Relaxed structures: LaRhGe

Films of LaRhGe with (11-20) faces were cut to different thicknesses. Each has the bulk's composition, and bare surfaces. Indices refer to the conventional cell of the ordered crystal (P63/mmc). The in-plane lattice was held at the bulk's, and all atoms relaxed.

LaRhGe (P63/mmc), relaxed in PBEsol:
{"group": "P6_3/mmc", "cell": {"a": 4.248, "c": 8.296}, "sites": [["Ge", "2d", "1/3", "2/3", 0.75], ["La", "2a", 0, 0, 0], ["Rh", "2c", "1/3", "2/3", 0.25]]}

The (11-20) surface of LaRhGe (P63/mmc), 4.2 Å film, relaxed in r2SCAN:
12
Lattice="8.5441 0 0 0 7.384 0 0 0 15.1242" pbc="T T F"
Ge 2.136 0.855 6.143
Ge 6.408 6.529 6.143
La 0 3.692 6.689
La 4.272 3.692 6.689
Rh 6.408 1.406 7.062
Rh 2.136 5.978 7.062
Rh 2.136 2.286 8.062
Rh 6.408 5.098 8.062
La 0 0 8.436
La 4.272 0 8.436
Ge 6.408 2.837 8.981
Ge 2.136 4.547 8.981

The (11-20) surface of LaRhGe (P63/mmc), 4.2 Å film, relaxed in PBEsol:
12
Lattice="8.2959 0 0 0 7.3584 0 0 0 15.1242" pbc="T T F"
Ge 2.074 0.825 6.122
Ge 6.222 6.533 6.122
La 0 3.679 6.694
La 4.148 3.679 6.694
Rh 6.222 1.454 7.037
Rh 2.074 5.905 7.037
Rh 2.074 2.225 8.087
Rh 6.222 5.133 8.087
La 0 0 8.43
La 4.148 0 8.43
Ge 6.222 2.854 9.002
Ge 2.074 4.505 9.002

The (11-20) surface of LaRhGe (P63/mmc), 6.4 Å film, relaxed in r2SCAN:
18
Lattice="8.5441 0 0 0 7.384 0 0 0 17.2484" pbc="T T F"
Ge 2.136 1.218 6.486
La 0 3.692 6.516
La 4.272 3.692 6.516
Ge 6.408 6.166 6.486
Rh 6.408 1.234 6.676
Rh 2.136 6.15 6.676
La 0 0 8.624
La 4.272 0 8.624
Rh 2.136 2.439 8.624
Ge 6.408 2.535 8.624
Ge 2.136 4.849 8.624
Rh 6.408 4.945 8.624
Rh 6.408 1.234 10.573
Rh 2.136 6.15 10.573
La 0 3.692 10.732
La 4.272 3.692 10.732
Ge 2.136 1.218 10.762
Ge 6.408 6.166 10.762

The (11-20) surface of LaRhGe (P63/mmc), 6.4 Å film, relaxed in PBEsol:
18
Lattice="8.2959 0 0 0 7.3584 0 0 0 17.2484" pbc="T T F"
Ge 2.074 1.187 6.453
La 0 3.679 6.528
La 4.148 3.679 6.528
Ge 6.222 6.171 6.453
Rh 6.222 1.258 6.668
Rh 2.074 6.1 6.668
La 0 0 8.624
La 4.148 0 8.624
Rh 2.074 2.39 8.624
Ge 6.222 2.547 8.624
Ge 2.074 4.811 8.624
Rh 6.222 4.969 8.624
Rh 6.222 1.258 10.58
Rh 2.074 6.1 10.58
La 0 3.679 10.721
La 4.148 3.679 10.721
Ge 2.074 1.187 10.795
Ge 6.222 6.171 10.795

The (11-20) surface of LaRhGe (P63/mmc), 8.5 Å film, relaxed in r2SCAN:
24
Lattice="8.5441 0 0 0 7.384 0 0 0 19.3726" pbc="T T F"
Ge 2.136 1.052 6.271
Ge 6.408 6.332 6.271
La 0 3.692 6.723
La 4.272 3.692 6.723
Rh 6.408 1.311 6.78
Rh 2.136 6.072 6.78
Rh 2.136 2.406 8.281
Rh 6.408 4.977 8.281
La 0 0 8.449
La 4.272 0 8.449
Ge 6.408 2.512 8.864
Ge 2.136 4.872 8.864
Ge 2.136 1.18 10.509
Ge 6.408 6.204 10.509
La 0 3.692 10.924
La 4.272 3.692 10.924
Rh 6.408 1.285 11.092
Rh 2.136 6.098 11.092
La 0 0 12.649
La 4.272 0 12.649
Rh 2.136 2.38 12.593
Rh 6.408 5.003 12.593
Ge 6.408 2.64 13.101
Ge 2.136 4.744 13.101

The (11-20) surface of LaRhGe (P63/mmc), 8.5 Å film, relaxed in PBEsol:
24
Lattice="8.2959 0 0 0 7.3584 0 0 0 19.3726" pbc="T T F"
Ge 2.074 1.046 6.257
Ge 6.222 6.312 6.257
La 0 3.679 6.718
La 4.148 3.679 6.718
Rh 6.222 1.319 6.785
Rh 2.074 6.039 6.785
Rh 2.074 2.378 8.305
Rh 6.222 4.98 8.305
La 0 0 8.447
La 4.148 0 8.447
Ge 6.222 2.519 8.861
Ge 2.074 4.839 8.861
Ge 2.074 1.16 10.512
Ge 6.222 6.198 10.512
La 0 3.679 10.925
La 4.148 3.679 10.925
Rh 6.222 1.301 11.068
Rh 2.074 6.057 11.068
Rh 2.074 2.36 12.588
Rh 6.222 4.998 12.588
La 0 0 12.655
La 4.148 0 12.655
Ge 6.222 2.633 13.116
Ge 2.074 4.725 13.116
